Relaxed structures: Ti2MnIn

In Ti2MnIn, a fraction x of the In atoms was replaced by Tl. Every composition used one cell of 12 atoms with 3 of these sites, and the atoms and the lattice relaxed.

Ti2MnIn (Cmmm), relaxed in r2SCAN (our DFT code):
{"group": "Cmmm", "cell": {"a": 4.352, "b": 4.353, "c": 6.718}, "sites": [["In", "2c", 0, 0.5, 0.5], ["Mn", "2b", 0, 0.5, 0], ["Ti", "4k", 0, 0, 0.2053]]}

Ti2MnIn (started in Cmmm), relaxed in PBEsol (our DFT code) (doubtful: it relaxed to a cell whose proportions differ from the given one's by over 8%):
{"group": "P4/mmm", "cell": {"a": 3.019, "c": 6.839}, "sites": [["In", "1d", 0.5, 0.5, 0.5], ["Mn", "1c", 0.5, 0.5, 0], ["Ti", "2g", 0, 0, 0.2018]]}

Ti2MnIn (started in Cmmm), relaxed in BEEF-vdW (VASP):
{"group": "P4/mmm", "cell": {"a": 3.075, "c": 6.9}, "sites": [["In", "1d", 0.5, 0.5, 0.5], ["Mn", "1c", 0.5, 0.5, 0], ["Ti", "2g", 0, 0, 0.2019]]}

Ti2MnIn (started in Cmmm), relaxed in HSE06 (our DFT code):
{"group": "P4/mmm", "cell": {"a": 3.101, "c": 6.566}, "sites": [["In", "1d", 0.5, 0.5, 0.5], ["Mn", "1c", 0.5, 0.5, 0], ["Ti", "2g", 0, 0, 0.2071]]}

Ti6Mn3TlIn2 (Cmmm), relaxed in BEEF-vdW (VASP):
{"group": "Cmmm", "cell": {"a": 4.326, "b": 12.979, "c": 7.062}, "sites": [["In", "4j", 0, 0.1688, 0.5], ["Mn", "2b", 0, 0.5, 0], ["Mn", "4i", 0, 0.1666, 0], ["Ti", "4k", 0, 0, 0.1982], ["Ti", "8n", 0, 0.3331, 0.198], ["Tl", "2c", 0, 0.5, 0.5]]}

Ti6Mn3TlIn2 (Cmmm), relaxed in HSE06 (our DFT code):
{"group": "Cmmm", "cell": {"a": 4.39, "b": 13.174, "c": 6.591}, "sites": [["In", "4j", 0, 0.1685, 0.5], ["Mn", "2b", 0, 0.5, 0], ["Mn", "4i", 0, 0.1665, 0], ["Ti", "4k", 0, 0, 0.2069], ["Ti", "8n", 0, 0.3335, 0.206], ["Tl", "2c", 0, 0.5, 0.5]]}

Ti6Mn3Tl2In (Cmmm), relaxed in PBEsol (our DFT code) (doubtful: it relaxed to a cell whose proportions differ from the given one's by over 8%):
{"group": "Cmmm", "cell": {"a": 4.256, "b": 12.768, "c": 7.007}, "sites": [["In", "2c", 0, 0.5, 0.5], ["Mn", "2b", 0, 0.5, 0], ["Mn", "4i", 0, 0.1668, 0], ["Ti", "4k", 0, 0, 0.1972], ["Ti", "8n", 0, 0.3333, 0.198], ["Tl", "4j", 0, 0.1641, 0.5]]}

Ti2MnTl (P4/mmm), relaxed in r2SCAN (our DFT code):
{"group": "P4/mmm", "cell": {"a": 3.051, "c": 7.029}, "sites": [["Mn", "1c", 0.5, 0.5, 0], ["Ti", "2g", 0, 0, 0.1977], ["Tl", "1d", 0.5, 0.5, 0.5]]}

Ti2MnTl (started in P4/mmm), relaxed in PBEsol (our DFT code) (doubtful: it relaxed to a cell whose proportions differ from the given one's by over 8%):
{"group": "Cmmm", "cell": {"a": 4.26, "b": 4.262, "c": 7.05}, "sites": [["Mn", "2b", 0, 0.5, 0], ["Ti", "4k", 0, 0, 0.1966], ["Tl", "2c", 0, 0.5, 0.5]]}

Ti2MnTl (started in P4/mmm), relaxed in BEEF-vdW (VASP):
{"group": "Cmmm", "cell": {"a": 4.325, "b": 4.327, "c": 7.236}, "sites": [["Mn", "2b", 0, 0.5, 0], ["Ti", "4k", 0, 0, 0.1937], ["Tl", "2c", 0, 0.5, 0.5]]}

Ti2MnTl (started in P4/mmm), relaxed in HSE06 (our DFT code) (doubtful: it relaxed to a cell whose proportions differ from the given one's by over 8%):
{"group": "Cmmm", "cell": {"a": 4.406, "b": 4.407, "c": 6.625}, "sites": [["Mn", "2b", 0, 0.5, 0], ["Ti", "4k", 0, 0, 0.2052], ["Tl", "2c", 0, 0.5, 0.5]]}
